Relaxed structures: NaTlSbCl6

One point defect at a time was put into NaTlSbCl6: Tl interstitial; O interstitial. The perfect cell has 27 atoms. Its lattice was held, and the atoms relaxed.

NaTlSbCl6 (P312), relaxed in r2SCAN (VASP):
{"group": "P312", "cell": {"a": 6.93, "c": 6.705}, "sites": [["Cl", "6l", 0.3623, 0.0419, 0.782], ["Na", "1a", 0, 0, 0], ["Sb", "1e", "2/3", "1/3", 0], ["Tl", "1d", "1/3", "2/3", 0.5]]}

NaTlSbCl6 (P312), relaxed in PBEsol (VASP):
{"group": "P312", "cell": {"a": 6.923, "c": 6.548}, "sites": [["Cl", "6l", 0.3639, 0.0393, 0.777], ["Na", "1a", 0, 0, 0], ["Sb", "1e", "2/3", "1/3", 0], ["Tl", "1d", "1/3", "2/3", 0.5]]}

A neutral Tl interstitial in NaTlSbCl6 (P312), 27-atom cell, relaxed in r2SCAN (VASP):
{"group": "R32", "cell": {"a": 12.004, "c": 20.115}, "sites": [["Cl", "18f", 0.0778, 0.858, 0.5756], ["Cl", "18f", 0.0876, 0.8879, 0.9208], ["Cl", "18f", 0.1063, 0.5591, 0.8999], ["Na", "3b", 0, 0, 0.5], ["Na", "6c", 0, 0, 0.1733], ["Sb", "9e", 0, 0.6724, 0.5], ["Tl", "3a", 0, 0, 0], ["Tl", "9d", 0, 0.3475, 0]]}

A neutral Tl interstitial in NaTlSbCl6 (P312), 27-atom cell, relaxed in PBEsol (VASP):
{"group": "R32", "cell": {"a": 11.991, "c": 19.645}, "sites": [["Cl", "18f", 0.0855, 0.887, 0.9168], ["Cl", "18f", 0.0914, 0.8637, 0.5727], ["Cl", "18f", 0.0933, 0.8666, 0.2454], ["Na", "3b", 0, 0, 0.5], ["Na", "6c", 0, 0, 0.1822], ["Sb", "9e", 0, 0.6694, 0.5], ["Tl", "3a", 0, 0, 0], ["Tl", "9d", 0, 0.3428, 0]]}

A neutral O interstitial in NaTlSbCl6 (P312), 27-atom cell, relaxed in r2SCAN (VASP):
28
Lattice="6.9302 0 6.7052 -3.4651 6.0018 6.7052 -3.4651 -6.0018 6.7052" pbc="T T T"
Cl -1.377 1.461 5.237
Cl 2.332 0.148 5.379
Cl -0.91 -2.08 5.616
Sb -3.35 2.008 6.714
Sb -0.127 -4.013 6.818
Na 0.065 0.047 7.107
Cl 4.708 0.196 8.101
Cl -2.094 3.79 8.086
Cl 1.073 -2.472 8.229
Cl -2.455 0.159 8.239
Cl -1.988 -3.958 8.324
Cl 1.596 1.964 8.274
Tl 3.49 -1.749 10.33
Tl 0.398 3.807 10.465
Tl -3.996 -1.786 10.59
Cl -5.067 1.204 10.757
Cl 3.229 4.1 11.593
Cl 1.974 0.518 11.736
Cl 2.05 -4.221 11.812
Cl -0.977 -2.257 11.959
Cl -1.732 1.802 11.998
O -4.666 0.718 12.41
Sb 0.095 -4.054 13.363
Na -6.734 -0.006 13.456
Na -0.014 -0.042 13.466
Cl 1.216 -2.214 14.69
Cl -2.663 0.122 14.714
Cl 1.149 1.881 15.088

A neutral O interstitial in NaTlSbCl6 (P312), 27-atom cell, relaxed in PBEsol (VASP):
28
Lattice="6.923 0 6.5482 -3.4615 5.9955 6.5482 -3.4615 -5.9955 6.5482" pbc="T T T"
Cl -1.345 1.498 5.064
Cl 2.332 0.139 5.264
Cl -0.892 -2.059 5.417
Sb 3.549 1.939 6.549
Sb -3.343 1.994 6.52
Sb -0.117 -3.997 6.634
Na 0.045 0.07 6.98
Cl -2.06 3.793 7.91
Cl 1.098 -2.453 8.045
Cl 4.687 0.187 7.979
Cl -2.473 0.114 8.064
Cl -1.968 -3.93 8.156
Cl 1.601 1.967 8.173
Tl 3.486 -1.819 10.083
Tl 0.243 3.898 10.121
Tl -3.966 -1.732 10.368
Cl -5.078 1.23 10.416
Cl 3.11 4.04 11.336
Cl 2.045 -4.2 11.539
Cl 2.078 0.422 11.492
Cl -1.022 -2.273 11.692
Cl -1.692 1.818 11.666
O -4.646 0.707 12.079
Na -0.011 -0.08 13.142
Na -6.719 -0.016 13.154
Cl 1.22 -2.224 14.414
Cl -2.633 0.136 14.393
Cl 1.165 1.903 14.694
